Relaxed structures: Cu2CdSiSe4

The amount of Mn in Cu2CdSiSe4 was varied, by putting it in place of one Cu atom (site 2 of 2) in cells of 32 and 16 atoms. In each cell the atoms and the lattice relaxed.

Mn substituting for Cu (site 2 of 2) in Cu2CdSiSe4 (I-4), 12.5% Mn, spin-polarized, relaxed in PBEsol (VASP):
{"group": "I-4", "cell": {"a": 7.958, "c": 22.611}, "sites": [["Cd", "4e", 0, 0, 0.2491], ["Cd", "4f", 0, 0.5, 0.5029], ["Cu", "2b", 0, 0, 0.5], ["Cu", "2c", 0, 0.5, 0.25], ["Cu", "2d", 0, 0.5, 0.75], ["Cu", "8g", 0.2476, 0.2503, 0.626], ["Mn", "2a", 0, 0, 0], ["Se", "8g", 0.0054, 0.2675, 0.3165], ["Se", "8g", 0.0057, 0.762, 0.0686], ["Se", "8g", 0.0068, 0.7705, 0.5678], ["Se", "8g", 0.0075, 0.2694, 0.8174], ["Si", "8g", 0.2479, 0.752, 0.6262]]}

Mn substituting for Cu (site 2 of 2) in Cu2CdSiSe4 (I-4), 25% Mn, spin-polarized, relaxed in PBEsol (VASP):
16
Lattice="-2.8146 -2.8161 -5.6915 -2.8146 -2.8161 5.6915 -5.6472 5.6503 0" pbc="T T T"
Cd -5.638 0.009 -5.623
Cu -8.434 0.028 -2.845
Cu -2.843 -0.01 -2.845
Se -4.383 -1.33 -1.541
Se -6.893 1.348 -1.541
Cd -2.815 -2.816 -0.07
Cu -5.638 0.009 -0.01
Mn 0 0 0.001
Se -6.95 -1.264 1.532
Se -4.326 1.282 1.532
Se -1.366 -1.312 1.551
Se -9.91 1.33 1.551
Si -8.43 -0.001 2.84
Si -2.846 0.019 2.84
Se -4.146 -1.459 4.159
Se -7.13 1.477 4.159
